Crystal record: Dy2Mn6P5 (I4/mmm)

The starting structure is that of Ca2Cu6P5 (I4/mmm), with Ca replaced by Dy, and Cu replaced by Mn.

Method
VASP relaxed the atoms and the lattice in PBE, with PBE PAW potentials (P, Mn_pv, Dy_3), a 520 eV cutoff, Gaussian smearing of 0.1 eV and 7×7×1 k-points along the computed cell's own vectors. The spins are collinear and spin–orbit coupling is left out, so no moment has an orbital part. An atom's moment is the part within a sphere round it, so the atoms' moments needn't add up to the cell's. In a test, such moments on V to Ni lay typically 0.2 to 0.4 μB from measured ordered moments. In a test, a search of spin orders like the one below ended with antiparallel spins for three in four known antiferromagnets, and with parallel ones for seven in eight ferromagnets.

Computing times, on virtual CPUs of a shared Intel Xeon server
Method | k-points | Work | Runs | Total CPU time
PBE (VASP) | 7×7×1 | 1 cell of 26 atoms, relaxed | 7 | 4.3 h
A total includes any relaxation, mostly from another method's geometry, and further runs for band edges, spin states, other properties or references, whose cells and meshes can differ.

The 4f electrons of Dy are frozen in the core, as in Dy³⁺, so no computed moment includes theirs. By Hund's rules the free ion has 10 μB, from spin and orbit together, and a crystal's field can lower that. The PBE formation energy is against the pure elements, each relaxed by the same method, and has no fitted corrections. In a test on known compounds, such values lay typically 0.05 eV per atom from measured enthalpies, and over 0.18 in one case of ten. It doesn't show whether the crystal is stable against other compounds.

Structure
The crystal is tetragonal (I4/mmm). Its 26-atom cell in extended XYZ format, in Å:
26
Lattice="3.8138 0 0 0 3.8138 0 0 0 25.125" pbc="T T T"
P 0 0 19.999
P 1.907 1.907 0
P 1.907 1.907 17.688
P 0 0 22.525
P 1.907 1.907 15.163
P 1.907 1.907 7.437
P 0 0 12.563
P 0 0 5.126
P 1.907 1.907 9.962
P 0 0 2.6
Mn 1.907 0 18.844
Mn 1.907 0 23.79
Mn 0 1.907 23.79
Mn 0 1.907 13.897
Mn 1.907 0 13.897
Mn 0 1.907 18.844
Mn 0 1.907 6.281
Mn 0 1.907 11.228
Mn 1.907 0 11.228
Mn 1.907 0 1.335
Mn 0 1.907 1.335
Mn 1.907 0 6.281
Dy 0 0 16.411
Dy 1.907 1.907 21.277
Dy 1.907 1.907 3.848
Dy 0 0 8.714

Spin moments in μB, without the 4f electrons of Dy, in the same order of atoms:
PBE: −0.05 −0.10 −0.03 −0.06 0.06 0.05 0.10 0.03 0.06 −0.06 1.00 1.81 1.81 −1.76 −1.76 1.00 −1.00 −1.81 −1.81 1.76 1.76 −1.00 0.02 −0.01 −0.02 0.01

Results
Net spin moment of the 26-atom cell, without the 4f electrons of Dy: PBE gives 0.00 μB
Formation energy: PBE gives −0.794 eV/atom
Volume: PBE gives 14.06 Å³ per atom

In PBE the state given has antiparallel spins that cancel, and no gap or one of under 0.1 eV. Its spins started with sizes of 4 μB on Mn. The cell was doubled to hold this order. The crystal was first relaxed from a start with parallel spins, and two other patterns of signs were then tried at that geometry. The lower lay 4 meV per atom of Mn below the first state, so it was relaxed in its turn and is the one given. The first had parallel spins, with a net moment of 19.13 μB for this cell. So small a difference leaves the true order open. The relaxation kept the symmetry of the atoms and their starting spins. Any distortions of under 0.02 Å were then averaged out.